Orthorhombic PdAu3In from first principles

The starting structure is a calculated one from the Alexandria database (agm005757419).

How was it computed?
We optimised the atoms and lattice with plane-wave r2SCAN in our DFT code, keeping the symmetry. For comparison we relaxed it with PBEsol (our DFT code) and the machine-learned potential MACE-MPA-0.

Computing times, on virtual CPUs of a shared Intel Xeon server
Method | k-points | One run
r2SCAN (our DFT code) | 8×8×8 | 2 min on 4 CPUs
r2SCAN (VASP) | 8×8×8 | not given
PBEsol (our DFT code) | 8×8×8 | 2.7 min on 2 CPUs
r2SCAN+SOC (our DFT code) | 8×8×8 | 3.3 min on 8 CPUs
HSE06 (our DFT code) | 8×8×8 | 2 min on 16 CPUs
MACE-MPA-0 | n/a | under 1 s on 1 CPU
One run is the wall time to compute the 10-atom cell from scratch, at fixed geometry with those k-points, plus any analysis of its bands, orbitals and charges, which differs between methods.

The density of states is a broadened average over interpolated bands, and can be 20% or more from the value at the Fermi level itself.

Where are the atoms?
{"space_group": "Cmcm (No. 63)", "abc_angstrom": [4.104, 21.591, 3.95], "angles": [90, 90, 90], "sites": [["Pd", "4c", 0, 0.1472, 0.75], ["In", "4c", 0, 0.6515, 0.25], ["Au", "4c", 0, 0.4473, 0.25], ["Au", "4c", 0, 0.2492, 0.25], ["Au", "4c", 0, 0.0485, 0.25]]}

What does the calculation predict?
Property | r2SCAN | PBEsol | MACE-MPA-0
Formation energy (eV/atom) | −0.252 | −0.238 | −0.221
Volume per atom (Å³) | 17.50 | 17.05 | 18.12
Bulk modulus (GPa) | n/a | 157 | 115
Density of states at E_F (states/eV per atom) | 0.30 | 0.32 | n/a
Shear modulus (GPa) | n/a | 34 | 23
Debye temperature from elasticity (K) | n/a | 192 | 160
Highest phonon at Γ (cm⁻¹) | n/a | 161 | 138

It has no band gap in r2SCAN. It has none in HSE06 either.

What is known of its stability?
At 0 K, PBEsol finds no imaginary vibration at the zone centre.